Relaxed structures: Si4Ge3Sn

In Si4Ge3Sn, a fraction x of the Ge atoms was replaced by C. Every composition used one cell of 8 atoms with 3 of these sites, and the atoms and the lattice relaxed.

Si4Ge3Sn (Pm), relaxed in PBEsol (GPAW):
{"group": "Pm", "cell": {"a": 6.587, "b": 3.982, "c": 6.913, "beta": 90.07}, "sites": [["Ge", "1a", 0.0735, 0, 0.1813], ["Ge", "1a", 0.5406, 0, 0.8341], ["Ge", "1b", 0.9331, 0.5, 0.3358], ["Si", "1a", 0.442, 0, 0.1758], ["Si", "1b", 0.0764, 0.5, 0.6496], ["Si", "1b", 0.4337, 0.5, 0.6583], ["Si", "1b", 0.5627, 0.5, 0.3347], ["Sn", "1a", 0.9381, 0, 0.8304]]}

Si4Ge3Sn (Pm), relaxed in r2SCAN (VASP):
{"group": "Pm", "cell": {"a": 6.599, "b": 3.988, "c": 6.919, "beta": 90.07}, "sites": [["Ge", "1a", 0.0734, 0, 0.1817], ["Ge", "1a", 0.5404, 0, 0.8339], ["Ge", "1b", 0.9338, 0.5, 0.3361], ["Si", "1a", 0.4415, 0, 0.1755], ["Si", "1b", 0.0766, 0.5, 0.6493], ["Si", "1b", 0.4332, 0.5, 0.6586], ["Si", "1b", 0.5631, 0.5, 0.3346], ["Sn", "1a", 0.9381, 0, 0.8304]]}

Si4Ge2CSn (Pm), relaxed in r2SCAN (VASP):
{"group": "Pm", "cell": {"a": 6.197, "b": 3.77, "c": 6.671, "beta": 90.07}, "sites": [["C", "1b", 0.9334, 0.5, 0.3398], ["Ge", "1a", 0.0533, 0, 0.2144], ["Ge", "1a", 0.5169, 0, 0.8413], ["Si", "1a", 0.4533, 0, 0.1934], ["Si", "1b", 0.0567, 0.5, 0.5984], ["Si", "1b", 0.4303, 0.5, 0.6434], ["Si", "1b", 0.6213, 0.5, 0.3385], ["Sn", "1a", 0.9346, 0, 0.8307]]}

Si4GeC2Sn (Pm), relaxed in PBEsol (GPAW):
{"group": "Pm", "cell": {"a": 6.0, "b": 3.429, "c": 6.326, "beta": 90.09}, "sites": [["C", "1a", 0.5129, 0, 0.8376], ["C", "1b", 0.9425, 0.5, 0.339], ["Ge", "1a", 0.0642, 0, 0.2072], ["Si", "1a", 0.4625, 0, 0.1406], ["Si", "1b", 0.0668, 0.5, 0.6084], ["Si", "1b", 0.4486, 0.5, 0.6874], ["Si", "1b", 0.6205, 0.5, 0.3396], ["Sn", "1a", 0.8819, 0, 0.8403]]}

Si4GeC2Sn (Pm), relaxed in r2SCAN (VASP):
{"group": "Pm", "cell": {"a": 6.002, "b": 3.464, "c": 6.32, "beta": 90.22}, "sites": [["C", "1a", 0.5133, 0, 0.8382], ["C", "1b", 0.9428, 0.5, 0.3394], ["Ge", "1a", 0.0642, 0, 0.2068], ["Si", "1a", 0.4628, 0, 0.1415], ["Si", "1b", 0.0651, 0.5, 0.6096], ["Si", "1b", 0.4473, 0.5, 0.6877], ["Si", "1b", 0.62, 0.5, 0.338], ["Sn", "1a", 0.8845, 0, 0.8387]]}

Si4C3Sn (Pm), unstable to distortion according to a learned potential, relaxed in PBEsol (GPAW):
{"group": "Pm", "cell": {"a": 6.089, "b": 2.806, "c": 6.325, "beta": 96.0}, "sites": [["C", "1a", 0.076, 0, 0.7889], ["C", "1a", 0.5005, 0, 0.1568], ["C", "1b", 0.9907, 0.5, 0.6844], ["Si", "1a", 0.386, 0, 0.8707], ["Si", "1b", 0.0847, 0.5, 0.4094], ["Si", "1b", 0.454, 0.5, 0.3285], ["Si", "1b", 0.6507, 0.5, 0.6793], ["Sn", "1a", 0.8574, 0, 0.0819]]}

Si4C3Sn (Pm), unstable to distortion according to a learned potential, relaxed in r2SCAN (VASP):
{"group": "Pm", "cell": {"a": 6.101, "b": 2.825, "c": 6.317, "beta": 96.07}, "sites": [["C", "1a", 0.079, 0, 0.7899], ["C", "1a", 0.4993, 0, 0.1594], ["C", "1b", 0.9911, 0.5, 0.6813], ["Si", "1a", 0.3872, 0, 0.873], ["Si", "1b", 0.0845, 0.5, 0.4078], ["Si", "1b", 0.4527, 0.5, 0.3276], ["Si", "1b", 0.6486, 0.5, 0.6809], ["Sn", "1a", 0.8576, 0, 0.0801]]}
